Relaxed structures: TiS2

Biaxial strain was applied to TiS2 in the (001) plane. Positive strain is tensile. The atoms and the rest of the lattice relaxed, so that the only stress is the imposed one.

TiS2 (Fd-3m), -0.75% biaxial strain in the (001) plane, relaxed in PBEsol (GPAW):
{"group": "I4_1/amd", "origin": 2, "cell": {"a": 6.749, "c": 9.684}, "sites": [["S", "16h", 0, 0.0034, 0.2488], ["Ti", "8c", 0, 0, 0]]}

TiS2 (Fd-3m), +0.75% biaxial strain in the (001) plane, relaxed in PBEsol (GPAW):
{"group": "I4_1/amd", "origin": 2, "cell": {"a": 6.851, "c": 9.549}, "sites": [["S", "16h", 0, 0.002, 0.7482], ["Ti", "8c", 0, 0, 0]]}

TiS2 (Fd-3m), +1.5% biaxial strain in the (001) plane, relaxed in PBEsol (GPAW):
{"group": "I4_1/amd", "origin": 2, "cell": {"a": 6.902, "c": 9.481}, "sites": [["S", "16h", 0, 0.0046, 0.7467], ["Ti", "8c", 0, 0, 0]]}

TiS2 (Fd-3m), +1.5% biaxial strain in the (001) plane, other dimensions held, relaxed in PBEsol (GPAW):
{"group": "I4_1/amd", "origin": 2, "cell": {"a": 6.902, "c": 9.616}, "sites": [["S", "16h", 0, 0.0042, 0.7492], ["Ti", "8c", 0, 0, 0]]}
